Computed properties of MgSc3N (Cmmm)

This crystal was derived from MgSc3O (Cmmm) by replacing O by N.

VASP relaxed the cell in r2SCAN, with PBE PAW potentials (N, Mg, Sc_sv), a 520 eV cutoff, Gaussian smearing of 0.1 eV. A copy was also relaxed with PBEsol (VASP), the machine-learned potential MACE-MPA-0 and BEEF-vdW (VASP).

Computing times, on virtual CPUs of a shared Intel Xeon server
Method | k-points | One run
r2SCAN (VASP) | 6×6×7 | 3.5 min on 4 CPUs
PBEsol (VASP) | 6×6×7 | 3.1 min on 2 CPUs
BEEF-vdW (VASP) | 6×6×7 | 3.3 min on 4 CPUs
MACE-MPA-0 | n/a | under 1 s on 1 CPU
One run is the wall time to compute the 10-atom cell from scratch, at fixed geometry with those k-points, plus any analysis of its bands, orbitals and charges, which differs between methods.

BEEF-vdW is a GGA with nonlocal correlation for dispersion forces, fitted with surface chemistry in mind. The density of states is a broadened average over interpolated bands, and can be 20% or more from the value at the Fermi level itself. A review of the runs doubts the density of states from r2SCAN (VASP), PBEsol (VASP) and BEEF-vdW (VASP), as the average over energy may be far from the value at the Fermi level itself, and can even change the other way.

data_MgSc3N
_symmetry_space_group_name_H-M 'Cmmm'
_symmetry_Int_Tables_number 65
_cell_length_a 6.489
_cell_length_b 12.881
_cell_length_c 4.476
_cell_angle_alpha 90
_cell_angle_beta 90
_cell_angle_gamma 90
loop_
_atom_site_label
_atom_site_fract_x
_atom_site_fract_y
_atom_site_fract_z
N1 0 0.1309 0
Mg1 0 0.3812 0.5
Sc1 0.25 0.25 0
Sc2 0.2307 0 0
Sc3 0 0.134 0.5

At 0 K, MACE-MPA-0 finds no imaginary vibration in a supercell of 20 atoms.

Formation energy (eV/atom): r2SCAN gives −0.919, PBEsol gives −0.872, MACE-MPA-0 gives −0.801, BEEF-vdW gives −0.778
Volume per atom (Å³): r2SCAN gives 18.70, PBEsol gives 18.18, MACE-MPA-0 gives 18.72, BEEF-vdW gives 18.74
Bulk modulus (GPa): MACE-MPA-0 gives 81
Density of states at E_F (states/eV per atom): r2SCAN gives 0.66, PBEsol gives 0.90, BEEF-vdW gives 0.87

It has no band gap in r2SCAN, and the states at the Fermi level are mainly Sc d.